Relaxed structures: HfSiC2

In HfSiC2, one Hf atom in 12 (site 3 of 3) was replaced by Nb or La. All runs used one cell of 48 atoms, in which the atoms and the lattice relaxed.

HfSiC2 (P3m1), relaxed in PBEsol (VASP):
{"group": "P3m1", "cell": {"a": 3.295, "c": 16.515}, "sites": [["C", "1a", 0, 0, 0.2809], ["C", "1a", 0, 0, 0.9505], ["C", "1b", "1/3", "2/3", 0.4658], ["C", "1b", "1/3", "2/3", 0.8003], ["C", "1c", "2/3", "1/3", 0.0978], ["C", "1c", "2/3", "1/3", 0.6512], ["Hf", "1a", 0, 0, 0.1499], ["Hf", "1b", "1/3", "2/3", 0.3343], ["Hf", "1c", "2/3", "1/3", 0.5175], ["Si", "1a", 0, 0, 0.8351], ["Si", "1b", "1/3", "2/3", 0.6846], ["Si", "1c", "2/3", "1/3", 0.9859]]}

Nb substituting for Hf (site 3 of 3) in HfSiC2 (P3m1), 1 in 12, spin-polarized, relaxed in PBEsol (VASP):
{"group": "P3m1", "cell": {"a": 6.577, "c": 16.503}, "sites": [["C", "1a", 0, 0, 0.3527], ["C", "1a", 0, 0, 0.9024], ["C", "1b", "1/3", "2/3", 0.1998], ["C", "1b", "1/3", "2/3", 0.5329], ["C", "1c", "2/3", "1/3", 0.0506], ["C", "1c", "2/3", "1/3", 0.7174], ["C", "3d", 0.0004, 0.5002, 0.3488], ["C", "3d", 0.1663, 0.3327, 0.7191], ["C", "3d", 0.1666, 0.3332, 0.0498], ["C", "3d", 0.3218, 0.1609, 0.5317], ["C", "3d", 0.3319, 0.1659, 0.2007], ["C", "3d", 0.5006, 0.0012, 0.9024], ["Hf", "1b", "1/3", "2/3", 0.6657], ["Hf", "1c", "2/3", "1/3", 0.8488], ["Hf", "3d", 0.0009, 0.5005, 0.4819], ["Hf", "3d", 0.1667, 0.3333, 0.85], ["Hf", "3d", 0.3326, 0.1663, 0.6651], ["Nb", "1a", 0, 0, 0.4838], ["Si", "1a", 0, 0, 0.0142], ["Si", "1b", "1/3", "2/3", 0.3152], ["Si", "1c", "2/3", "1/3", 0.1659], ["Si", "3d", 0.1667, 0.3333, 0.1651], ["Si", "3d", 0.3346, 0.1673, 0.3163], ["Si", "3d", 0.5002, 0.0004, 0.0143]]}

La substituting for Hf (site 3 of 3) in HfSiC2 (P3m1), 1 in 12, spin-polarized, relaxed in PBEsol (VASP):
{"group": "P3m1", "cell": {"a": 6.606, "c": 16.693}, "sites": [["C", "1a", 0, 0, 0.3274], ["C", "1a", 0, 0, 0.9029], ["C", "1b", "1/3", "2/3", 0.1995], ["C", "1b", "1/3", "2/3", 0.5356], ["C", "1c", "2/3", "1/3", 0.0476], ["C", "1c", "2/3", "1/3", 0.7249], ["C", "3d", 0.0025, 0.5012, 0.903], ["C", "3d", 0.1669, 0.3338, 0.0493], ["C", "3d", 0.1678, 0.3356, 0.7214], ["C", "3d", 0.3355, 0.1678, 0.1967], ["C", "3d", 0.348, 0.174, 0.5414], ["C", "3d", 0.5006, 0.0011, 0.3489], ["Hf", "1b", "1/3", "2/3", 0.6666], ["Hf", "1c", "2/3", "1/3", 0.8534], ["Hf", "3d", 0.1667, 0.3334, 0.8506], ["Hf", "3d", 0.3356, 0.1678, 0.67], ["Hf", "3d", 0.5013, 0.0026, 0.487], ["La", "1a", 0, 0, 0.4716], ["Si", "1a", 0, 0, 0.0133], ["Si", "1b", "1/3", "2/3", 0.3149], ["Si", "1c", "2/3", "1/3", 0.1608], ["Si", "3d", 0.0015, 0.5008, 0.0131], ["Si", "3d", 0.1674, 0.3348, 0.163], ["Si", "3d", 0.345, 0.1725, 0.3109]]}
